Relaxed structures: NaCl

Hydrostatic pressure was applied to NaCl. The atoms and the lattice relaxed at each pressure.

NaCl (Fm-3m), relaxed in AM05 (ABINIT):
{"group": "Fm-3m", "cell": {"a": 5.691}, "sites": [["Cl", "4b", 0, 0, 0.5], ["Na", "4a", 0, 0, 0]]}

NaCl (Fm-3m), relaxed in SCAN (VASP):
{"group": "Fm-3m", "cell": {"a": 5.558}, "sites": [["Cl", "4b", 0, 0, 0.5], ["Na", "4a", 0, 0, 0]]}

NaCl (Fm-3m), at 2 GPa, relaxed in PBEsol (Quantum ESPRESSO):
{"group": "Fm-3m", "cell": {"a": 5.478}, "sites": [["Cl", "4b", 0, 0, 0.5], ["Na", "4a", 0, 0, 0]]}

NaCl (Fm-3m), at 2 GPa, relaxed in AM05 (ABINIT):
{"group": "Fm-3m", "cell": {"a": 5.55}, "sites": [["Cl", "4b", 0, 0, 0.5], ["Na", "4a", 0, 0, 0]]}

NaCl (Fm-3m), at 4 GPa, relaxed in PBEsol (Quantum ESPRESSO):
{"group": "Fm-3m", "cell": {"a": 5.385}, "sites": [["Cl", "4b", 0, 0, 0.5], ["Na", "4a", 0, 0, 0]]}

NaCl (Fm-3m), at 4 GPa, relaxed in AM05 (ABINIT):
{"group": "Fm-3m", "cell": {"a": 5.447}, "sites": [["Cl", "4b", 0, 0, 0.5], ["Na", "4a", 0, 0, 0]]}

NaCl (Fm-3m), at 6 GPa, relaxed in PBEsol (Quantum ESPRESSO):
{"group": "Fm-3m", "cell": {"a": 5.311}, "sites": [["Cl", "4b", 0, 0, 0.5], ["Na", "4a", 0, 0, 0]]}

NaCl (Fm-3m), at 6 GPa, relaxed in AM05 (ABINIT):
{"group": "Fm-3m", "cell": {"a": 5.366}, "sites": [["Cl", "4b", 0, 0, 0.5], ["Na", "4a", 0, 0, 0]]}

NaCl (Fm-3m), at 8 GPa, relaxed in PBEsol (Quantum ESPRESSO):
{"group": "Fm-3m", "cell": {"a": 5.248}, "sites": [["Cl", "4b", 0, 0, 0.5], ["Na", "4a", 0, 0, 0]]}

NaCl (Fm-3m), at 8 GPa, relaxed in AM05 (ABINIT):
{"group": "Fm-3m", "cell": {"a": 5.299}, "sites": [["Cl", "4b", 0, 0, 0.5], ["Na", "4a", 0, 0, 0]]}
